CoAu3Al4 (P-3m1)

This crystal was derived from CoCu3Sn4 (P-3m1; itself made from SnCu by substitution) by replacing Cu by Au, then replacing Sn by Al.

Method
Structure relaxed by r2SCAN in our DFT code. Relaxed separately: the hybrid HSE06 (our DFT code), PBEsol (VASP) and the hybrid HSE12s+SOC (our DFT code).

Computing times, on virtual CPUs of a shared AMD EPYC server
Method | k-points | One run
r2SCAN (our DFT code) | 10×10×3 | 40 s on 1 CPU
r2SCAN (VASP) | 10×10×3 | not given
PBEsol (VASP) | 10×10×3 | not given
OFR2 (VASP) | 10×10×3 | not given
r2SCAN (our DFT code, second run) | 10×10×3 | 24 s on 1 CPU
HSE06 (our DFT code) | 8×8×3 | 39 s on 4 CPUs
HSE12s+SOC (our DFT code) | 8×8×3 | 2.5 min on 12 CPUs
RPA@r2SCAN (VASP) | n/a | not given
PBEsol+DMFT (w2dynamics) | 10×10×4 | not given
One run is the wall time to compute the 8-atom cell from scratch, at fixed geometry with those k-points, plus any analysis of its bands, orbitals and charges, which differs between methods. The RPA's time for a cell covers about twenty starts of its program, on the primitive cell and several k-meshes, which count as one run. DMFT's k-points and times are for primitive cells, which can have fewer atoms, and one run covers its bands and all the iterations of its loop.

The properties listed below are for a state with no moment on Co. HSE06 tends to make a metal's bands too wide and its moments too large, so a GGA is often nearer to measurement. HSE12s+SOC tends to make a metal's bands too wide and its moments too large, so a GGA is often nearer to measurement. HSE12s is a refit of the screened hybrid HSE06, with more exact exchange of half the range. The density of states is a broadened average over interpolated bands, and can be 20% or more from the value at the Fermi level itself.

Structure
data_CoAu3Al4
_symmetry_space_group_name_H-M 'P-3m1'
_symmetry_Int_Tables_number 164
_cell_length_a 3.869
_cell_length_b 3.869
_cell_length_c 10.535
_cell_angle_alpha 90
_cell_angle_beta 90
_cell_angle_gamma 120
loop_
_atom_site_label
_atom_site_fract_x
_atom_site_fract_y
_atom_site_fract_z
Co1 0 0 0.5
Au1 0 0 0.262
Au2 0 0 0
Al1 0.6667 0.3333 0.1332
Al2 0.3333 0.6667 0.4091

Properties
Formation energy (eV/atom): r2SCAN gives −0.269, HSE06 gives −0.218, PBEsol gives −0.320
Volume per atom (Å³): r2SCAN gives 17.07, HSE06 gives 17.02, PBEsol gives 16.88, HSE12s+SOC gives 16.88
Density of states at E_F (states/eV per atom): r2SCAN gives 0.47, HSE06 gives 0.37, PBEsol gives 0.50, HSE12s+SOC gives 0.36

It has no band gap in r2SCAN. It has none in HSE06 or HSE12s+SOC either. Dynamical mean-field theory (PBEsol+DMFT in w2dynamics; U = 7.3 eV and J = 0.88 eV on Co d) describes the paramagnet at 600 K. Such results depend on U and J. The paramagnet is a Fermi liquid. It has a mass enhancement of 1.1 and no large unscreened d moment.

Stability
At 0 K, LDA in our DFT code finds no imaginary vibration at the zone centre. The RPA's numerical error is about 5 meV per atom in a crystal with a clear gap and 15 in one without, or at times three times that, so it doesn't resolve smaller differences. Its formation energies count from magnetic elements whose own energies can be 0.1 to 0.2 eV per atom off. In RPA@r2SCAN (VASP), at the r2SCAN geometry, this crystal's formation energy from the elements is −0.242 eV/atom.